Computed properties of Co4AsP3SeS3 (R3)

This crystal was modelled from CoPS (P213) by replacing 25% of the S by Se in an ordered pattern, then replacing 25% of the P by As in an ordered pattern.

We optimised the atoms and lattice with plane-wave HSE06 in our DFT code, keeping the symmetry. We then ran G0W0@HSE06 (VASP) on the result. For comparison we relaxed it with r2SCAN (our DFT code).

Computing times, on virtual CPUs of a shared AMD EPYC server
Method | k-points | One run
HSE06 (our DFT code) | 3×3×3 | 77 s on 1 CPU
r2SCAN (our DFT code) | 5×5×5 | 56 s on 1 CPU
mBJ (VASP) | 5×5×5 | not given
PBE0-1/3 (our DFT code) | 3×3×3 | 85 s on 1 CPU
G0W0@HSE06 (VASP) | 3×3×3 | not given
evGW0@PBEsol (VASP) | 3×3×3 | not given
One run is the wall time to compute the 12-atom cell from scratch, at fixed geometry with those k-points, plus any analysis of its bands, orbitals and charges, which differs between methods. Semilocal runs correct the energies, forces and stresses of HSE06 (our DFT code) and PBE0-1/3 (our DFT code) for a coarse k-mesh, and a single run's time leaves them out.

The G0W0@HSE06 gap is rough, as its basis and k-mesh aren't fully converged. The properties listed below are for a state with no moment on Co. The formation energy's elemental references include orthorhombic P and the S8 molecule. The HSE06 k-mesh is coarse, which can put its gap about 0.05 eV off.

The crystal is trigonal, R3 (No. 146, hexagonal axes), with a = 7.777 Å, c = 9.418 Å. Its sites are As 3a (0, 0, 0.874); P 9b (0.0902, 0.4081, 0.045); Se 3a (0, 0, 0.627); S 9b (0.2440, 0.2595, 0.121); Co 3a (0, 0, 0.252), 9b (0.4975, 0.0002, 0.249).

At 0 K, HSE06 finds no imaginary vibration at the zone centre. Its HSE06 energy of mixing from Co4P4SeS3 and Co4As4SeS3 in the R3 structure is +17 meV/atom.

Band gap (eV): HSE06 gives 1.81, G0W0@HSE06 gives 2.39, r2SCAN gives 1.22
Formation energy (eV/atom): HSE06 gives −0.521, r2SCAN gives −0.521
Volume per atom (Å³): HSE06 gives 13.70, r2SCAN gives 13.84
Harmonic-mean electron mass (m_e): r2SCAN gives 3.316

In HSE06 the gap is indirect. The self-consistent evGW0@PBEsol in the program VASP gives a band gap of 1.68 eV. PBE0-1/3 typically makes a semiconductor's gap 1.1 eV too wide. The hybrid PBE0-1/3 in our DFT code disagrees on the band gap, giving 3.07 eV.